Ca2PN3 (Cmc21)

This crystal was built from Mg2PN3 (Cmc21) by replacing Mg by Ca.

r2SCAN: meta-GGA DFT (VASP), gave the structure
HSE06: hybrid DFT (Quantum ESPRESSO), at the r2SCAN geometry
PBEsol: plane-wave DFT (VASP), relaxed for itself

Computing times, on virtual CPUs of a shared Intel Xeon server
Method | k-points | One run
r2SCAN (VASP) | 6×6×6 | not given
PBEsol (VASP) | 6×6×6 | not given
r2SCAN+rVV10 (VASP) | 6×6×6 | not given
LMBJ (VASP) | 6×6×6 | not given
HSE06 (Quantum ESPRESSO) | 3×3×3 | 11 min on 16 CPUs
RS-DDH (VASP) | 3×3×3 | not given
HSE06+BSE (VASP) | 5×5×5 | not given
One run is the wall time to compute the 12-atom cell from scratch, at fixed geometry with those k-points, plus any analysis of its bands, orbitals and charges, which differs between methods. One run of RS-DDH (VASP) leaves out the run for its permittivity. The time of a method with +BSE in its name includes its semilocal bands and screening, but not the run whose gap it borrows.

A machine-learned potential finds that this structure, once disturbed, distorts and gains at least 39 meV per atom. The formation energy's elemental references include orthorhombic P. Optical values are for the mean permittivity over polarisations, from direct transitions, broadened by 0.1 eV or more, and lack excitons, local fields and phonons. They have a k-mesh of their own (8×8×8), which can leave them a few per cent off. For HSE06 they come from the transitions of r2SCAN, all moved by the difference between the direct gaps, which can jump by a few tenths of an eV where that gap changes its k-point or its bands. The onset of absorption is not the band gap. In tests on known crystals, it was typically 23% too low in PBEsol and 8% too low in r2SCAN, but 9% too high with the hybrid HSE06. In tests on transparent crystals, the index at 589 nm was typically 11% too high in PBEsol and 6% too high in r2SCAN, and 3 or 4% off with the hybrid HSE06.

{"space_group": "Cmc21 (No. 36)", "abc_angstrom": [10.834, 6.146, 4.971], "angles": [90, 90, 90], "sites": [["N", "4a", 0, 0.5787, 0.1511], ["N", "8b", 0.1281, 0.21, 0.0237], ["Ca", "8b", 0.3428, 0.3204, 0.0149], ["P", "4a", 0, 0.6535, 0.4781]]}

Ca has 5 N at 2.36 to 2.56 Å; P has 4 N at 1.64 to 1.69 Å.

At 0 K, the machine-learned potential SevenNet-0 finds no imaginary vibration in a supercell of 24 atoms.

Band gap (eV): r2SCAN gives 2.69, HSE06 gives 3.55, PBEsol gives 2.25
Formation energy (eV/atom): r2SCAN gives −1.273, PBEsol gives −1.194
Volume per atom (Å³): r2SCAN gives 13.79, PBEsol gives 13.64
Onset of strong absorption (10 per μm), in eV: r2SCAN gives 3.79, HSE06 gives 4.56, PBEsol gives 3.39
Reflectance at 589 nm (%): r2SCAN gives 14.0, HSE06 gives 12.4, PBEsol gives 16.5
Refractive index at 589 nm: r2SCAN gives 2.20, HSE06 gives 2.08, PBEsol gives 2.37

In r2SCAN the gap is indirect; the valence edge is mainly N p; the conduction edge is mainly Ca d. Excitons were added by the Bethe-Salpeter equation (HSE06+BSE, in VASP), on r2SCAN bands moved rigidly to the gap of HSE06. In tests, such excitons' binding energies lay 10 to 90% above those of published calculations. The ions are held still. In a polar crystal their screening weakens the real binding, at times severalfold if it is well under 1 eV. The equation's k-mesh and limited bands can put its refractive index 5% off, or 10% near the absorption edge. HSE06's gap is often 1 to 3 eV too narrow in a wide-gap crystal, and about 1 eV in a thin film, which puts the excitons too low by as much, and an index up to 15% too high. In HSE06+BSE, the lowest direct exciton's binding energy is 0.57 eV and the mean refractive index at 589 nm is 2.22. The binding energy counts from the smallest direct gap, and that exciton is dark or weak.

A sample of this composition has been made, with a cell that fits Cmce (Wendl et al., 2020).